Relaxed structures: WO3

A uniaxial stress strained WO3 along [1-100]. Positive strain is tensile. The atoms and the rest of the lattice relaxed, so that the only stress is the imposed one.

WO3 (P6/mmm), +1% uniaxial strain along [1-100], relaxed in PBEsol (VASP):
{"group": "Cmmm", "cell": {"a": 7.391, "b": 12.958, "c": 3.807}, "sites": [["O", "2c", 0, 0.5, 0.5], ["O", "4f", 0.25, 0.25, 0.5], ["O", "4i", 0, 0.2146, 0], ["O", "8p", 0.1772, 0.392, 0], ["W", "2b", 0, 0.5, 0], ["W", "4e", 0.25, 0.25, 0]]}

WO3 (P6/mmm), +2% uniaxial strain along [1-100], relaxed in PBEsol (VASP):
{"group": "Cmmm", "cell": {"a": 7.375, "b": 13.087, "c": 3.805}, "sites": [["O", "2c", 0, 0.5, 0.5], ["O", "4f", 0.25, 0.25, 0.5], ["O", "4i", 0, 0.2148, 0], ["O", "8p", 0.1763, 0.3914, 0], ["W", "2b", 0, 0.5, 0], ["W", "4e", 0.25, 0.25, 0]]}

WO3 (P6/mmm), +3% uniaxial strain along [1-100], relaxed in PBEsol (VASP):
{"group": "Cmmm", "cell": {"a": 7.361, "b": 13.215, "c": 3.803}, "sites": [["O", "2c", 0, 0.5, 0.5], ["O", "4f", 0.25, 0.25, 0.5], ["O", "4i", 0, 0.2149, 0], ["O", "8p", 0.1755, 0.3908, 0], ["W", "2b", 0, 0.5, 0], ["W", "4e", 0.25, 0.25, 0]]}

WO3 (P6/mmm), +3% uniaxial strain along [1-100], other dimensions held, relaxed in PBEsol (VASP):
{"group": "Cmmm", "cell": {"a": 7.407, "b": 13.215, "c": 3.808}, "sites": [["O", "2c", 0, 0.5, 0.5], ["O", "4f", 0.25, 0.25, 0.5], ["O", "4i", 0, 0.2158, 0], ["O", "8p", 0.1749, 0.3908, 0], ["W", "2b", 0, 0.5, 0], ["W", "4e", 0.25, 0.25, 0]]}
